Relaxed structures: IrRh3

In IrRh3, one Rh atom in 24 was replaced by Co or Au. All runs used one cell of 32 atoms, in which the atoms and the lattice relaxed.

IrRh3 (Pm-3m), relaxed in HISS:
{"group": "Pm-3m", "cell": {"a": 3.777}, "sites": [["Ir", "1a", 0, 0, 0], ["Rh", "3c", 0, 0.5, 0.5]]}

Co substituting for Rh in IrRh3 (Pm-3m), 1 in 24, spin-polarized, relaxed in r2SCAN:
{"group": "P4/mmm", "cell": {"a": 7.605, "c": 7.617}, "sites": [["Co", "1a", 0, 0, 0], ["Ir", "4j", 0.2488, 0.2488, 0], ["Ir", "4k", 0.2498, 0.2498, 0.5], ["Rh", "1b", 0, 0, 0.5], ["Rh", "1c", 0.5, 0.5, 0], ["Rh", "1d", 0.5, 0.5, 0.5], ["Rh", "2e", 0, 0.5, 0.5], ["Rh", "2f", 0, 0.5, 0], ["Rh", "8s", 0, 0.2487, 0.2486], ["Rh", "8t", 0.2497, 0.5, 0.2501]]}

Co substituting for Rh in IrRh3 (Pm-3m), 1 in 24, spin-polarized, relaxed in PBEsol:
{"group": "P4/mmm", "cell": {"a": 7.567, "c": 7.573}, "sites": [["Co", "1a", 0, 0, 0], ["Ir", "4j", 0.2483, 0.2483, 0], ["Ir", "4k", 0.2499, 0.2499, 0.5], ["Rh", "1b", 0, 0, 0.5], ["Rh", "1c", 0.5, 0.5, 0], ["Rh", "1d", 0.5, 0.5, 0.5], ["Rh", "2e", 0, 0.5, 0.5], ["Rh", "2f", 0, 0.5, 0], ["Rh", "8s", 0, 0.2485, 0.2485], ["Rh", "8t", 0.2497, 0.5, 0.2499]]}

Co substituting for Rh in IrRh3 (Pm-3m), 1 in 24, spin-polarized, relaxed in HSE06 (doubtful):
{"group": "P4/mmm", "cell": {"a": 7.573, "c": 7.585}, "sites": [["Co", "1a", 0, 0, 0], ["Ir", "4j", 0.2516, 0.2516, 0], ["Ir", "4k", 0.2493, 0.2493, 0.5], ["Rh", "1b", 0, 0, 0.5], ["Rh", "1c", 0.5, 0.5, 0], ["Rh", "1d", 0.5, 0.5, 0.5], ["Rh", "2e", 0, 0.5, 0.5], ["Rh", "2f", 0, 0.5, 0], ["Rh", "8s", 0, 0.2496, 0.2484], ["Rh", "8t", 0.2493, 0.5, 0.2508]]}

Co substituting for Rh in IrRh3 (Pm-3m), 1 in 24, spin-polarized, relaxed in HISS (doubtful):
{"group": "P4/mmm", "cell": {"a": 7.551, "c": 7.576}, "sites": [["Co", "1a", 0, 0, 0], ["Ir", "4j", 0.2522, 0.2522, 0], ["Ir", "4k", 0.2491, 0.2491, 0.5], ["Rh", "1b", 0, 0, 0.5], ["Rh", "1c", 0.5, 0.5, 0], ["Rh", "1d", 0.5, 0.5, 0.5], ["Rh", "2e", 0, 0.5, 0.5], ["Rh", "2f", 0, 0.5, 0], ["Rh", "8s", 0, 0.2498, 0.2479], ["Rh", "8t", 0.2495, 0.5, 0.2508]]}

Au substituting for Rh in IrRh3 (Pm-3m), 1 in 24, relaxed in r2SCAN:
{"group": "P4/mmm", "cell": {"a": 7.643, "c": 7.638}, "sites": [["Au", "1a", 0, 0, 0], ["Ir", "4j", 0.2541, 0.2541, 0], ["Ir", "4k", 0.2501, 0.2501, 0.5], ["Rh", "1b", 0, 0, 0.5], ["Rh", "1c", 0.5, 0.5, 0], ["Rh", "1d", 0.5, 0.5, 0.5], ["Rh", "2e", 0, 0.5, 0.5], ["Rh", "2f", 0, 0.5, 0], ["Rh", "8s", 0, 0.2544, 0.2536], ["Rh", "8t", 0.2505, 0.5, 0.2507]]}

Au substituting for Rh in IrRh3 (Pm-3m), 1 in 24, relaxed in PBEsol:
{"group": "P4/mmm", "cell": {"a": 7.606, "c": 7.598}, "sites": [["Au", "1a", 0, 0, 0], ["Ir", "4j", 0.2539, 0.2539, 0], ["Ir", "4k", 0.2501, 0.2501, 0.5], ["Rh", "1b", 0, 0, 0.5], ["Rh", "1c", 0.5, 0.5, 0], ["Rh", "1d", 0.5, 0.5, 0.5], ["Rh", "2e", 0, 0.5, 0.5], ["Rh", "2f", 0, 0.5, 0], ["Rh", "8s", 0, 0.2542, 0.2534], ["Rh", "8t", 0.2505, 0.5, 0.2507]]}

Au substituting for Rh in IrRh3 (Pm-3m), 1 in 24, relaxed in HSE06:
{"group": "P4/mmm", "cell": {"a": 7.6, "c": 7.596}, "sites": [["Au", "1a", 0, 0, 0], ["Ir", "4j", 0.2543, 0.2543, 0], ["Ir", "4k", 0.2502, 0.2502, 0.5], ["Rh", "1b", 0, 0, 0.5], ["Rh", "1c", 0.5, 0.5, 0], ["Rh", "1d", 0.5, 0.5, 0.5], ["Rh", "2e", 0, 0.5, 0.5], ["Rh", "2f", 0, 0.5, 0], ["Rh", "8s", 0, 0.2545, 0.2539], ["Rh", "8t", 0.2502, 0.5, 0.2507]]}

Au substituting for Rh in IrRh3 (Pm-3m), 1 in 24, relaxed in HISS:
{"group": "P4/mmm", "cell": {"a": 7.576, "c": 7.572}, "sites": [["Au", "1a", 0, 0, 0], ["Ir", "4j", 0.2541, 0.2541, 0], ["Ir", "4k", 0.2501, 0.2501, 0.5], ["Rh", "1b", 0, 0, 0.5], ["Rh", "1c", 0.5, 0.5, 0], ["Rh", "1d", 0.5, 0.5, 0.5], ["Rh", "2e", 0, 0.5, 0.5], ["Rh", "2f", 0, 0.5, 0], ["Rh", "8s", 0, 0.2545, 0.2539], ["Rh", "8t", 0.2501, 0.5, 0.2506]]}
